Crystal record: Li2Ba2BiSb (Imma)

Li2Ba2BiSb was modelled from LiBaBi (P4/nmm) by replacing 50% of the Bi by Sb in an ordered pattern.

How was it computed?
HSE06: hybrid DFT (VASP), gave the structure
r2SCAN: meta-GGA DFT (VASP), relaxed for itself
SevenNet-0: machine-learned potential, relaxed for itself
LAK: meta-GGA DFT (VASP), at the HSE06 geometry

Computing times, on virtual CPUs of a shared Intel Xeon server
Method | k-points | One run
HSE06 (VASP) | 2×2×2 | 6.3 min on 6 CPUs
r2SCAN (VASP) | 4×4×4 | 4.4 min on 6 CPUs
LAK (VASP) | 4×4×4 | 18 min on 1 CPU
TM (VASP) | 4×4×4 | 59 min on 2 CPUs
TPSSh (VASP) | 2×2×2 | 2.6 min on 12 CPUs
SevenNet-0 | n/a | under 1 s on 1 CPU
One run is the wall time to compute the 12-atom cell from scratch, at fixed geometry with those k-points, plus any analysis of its bands, orbitals and charges, which differs between methods. Semilocal runs correct the energies, forces and stresses of HSE06 (VASP) for a coarse k-mesh, and a single run's time leaves them out.

Spin-orbit coupling is left out of the properties listed below, though the crystal holds Bi and Sb. The HSE06 k-mesh is coarse, which can put its gap about 0.05 eV off.

Where are the atoms?
data_Li2Ba2BiSb
_symmetry_space_group_name_H-M 'Imma'
_symmetry_Int_Tables_number 74
_cell_length_a 7.05
_cell_length_b 7.051
_cell_length_c 15.297
_cell_angle_alpha 90
_cell_angle_beta 90
_cell_angle_gamma 90
loop_
_atom_site_label
_atom_site_fract_x
_atom_site_fract_y
_atom_site_fract_z
Li1 0.25 0.0056 0.25
Ba1 0 0.25 0.4056
Ba2 0 0.75 0.0933
Bi1 0 0.25 0.6447
Sb1 0 0.25 0.1457

What does the calculation predict?
Property | Method and value
Band gap (eV) | HSE06 gives 0.71, r2SCAN gives 0.55, LAK gives 0.42
Formation energy (eV/atom) | HSE06 gives −1.052, r2SCAN gives −1.095, SevenNet-0 gives −0.938
Volume per atom (Å³) | HSE06 gives 31.68, r2SCAN gives 31.95, SevenNet-0 gives 31.78
Bulk modulus (GPa) | SevenNet-0 gives 32
Harmonic-mean hole mass (m_e) | r2SCAN gives 0.22, LAK gives 0.19

In HSE06 the gap is nearly direct in this ordered cell; the valence edge is mainly Bi p and Sb p; the conduction edge is mainly Ba d. PBEsol in the program VASP disagrees on the band gap, giving 0.11 eV.

What is known of its stability?
At 0 K, SevenNet-0 finds no imaginary vibration in a supercell of 48 atoms.